Crystal record: Ga7AlN5As3 (P3m1)

The starting structure is that of GaN (P6_3mc), with 1/8 of the Ga replaced by Al and 3/8 of the N replaced by As in one ordered arrangement.

The DFT code relaxed the cell in PBEsol, with the DFT code's soft PAW datasets, plane waves to 420 eV, Gaussian smearing of 0.1 eV. A copy was also relaxed with the hybrid HSE06 and the machine-learned potential SevenNet-0.

Computing times, on virtual CPUs of a shared AMD EPYC server
Method | k-points | One run
PBEsol | 6×6×6 | 78 s on 1 CPU
r2SCAN | 6×6×6 | 97 s on 1 CPU
HSE06 | 6×6×6 | 89 s on 12 CPUs
HSEsol | 6×6×6 | 85 s on 12 CPUs
SevenNet-0 | n/a | under 1 s on 1 CPU
One run is the wall time to compute the 16-atom cell from scratch, at fixed geometry with those k-points, plus any analysis of its bands, orbitals and charges, which differs between methods.

The hardness isn't simulated, but is estimated as 0.151 times the shear modulus, by Teter's empirical rule. In tests on known covalent crystals, that was typically within 20% of the measured hardness, and at times 50% off. It leaves out the hardening of real samples by alloying, dopants and other defects. HSE06 tends to make a metal's bands too wide and its moments too large, so a GGA is often nearer to measurement.

data_Ga7AlN5As3
_symmetry_space_group_name_H-M 'P3m1'
_symmetry_Int_Tables_number 156
_cell_length_a 6.961
_cell_length_b 6.961
_cell_length_c 5.713
_cell_angle_alpha 90
_cell_angle_beta 90
_cell_angle_gamma 120
loop_
_atom_site_label
_atom_site_fract_x
_atom_site_fract_y
_atom_site_fract_z
N1 0.0234 0.5117 0.8809
N2 0.3333 0.6667 0.3752
N3 0 0 0.8705
Al1 0.3333 0.6667 0.0201
Ga1 0.0452 0.5226 0.5367
Ga2 0.3315 0.1658 0.949
Ga3 0 0 0.5333
As1 0.3449 0.1724 0.3671

Property | Method and value
Formation energy (eV/atom) | PBEsol gives −0.241, HSE06 gives −0.237, SevenNet-0 gives −0.169
Volume per atom (Å³) | PBEsol gives 14.98, HSE06 gives 15.04, SevenNet-0 gives 15.79
Bulk modulus (GPa) | PBEsol gives 116, SevenNet-0 gives 68
Vickers hardness estimate (GPa) | PBEsol gives 7.5, SevenNet-0 gives 3.3

It has no band gap in PBEsol. It has none in HSE06 or HSEsol either.

At 0 K, PBEsol finds no imaginary vibration at the zone centre.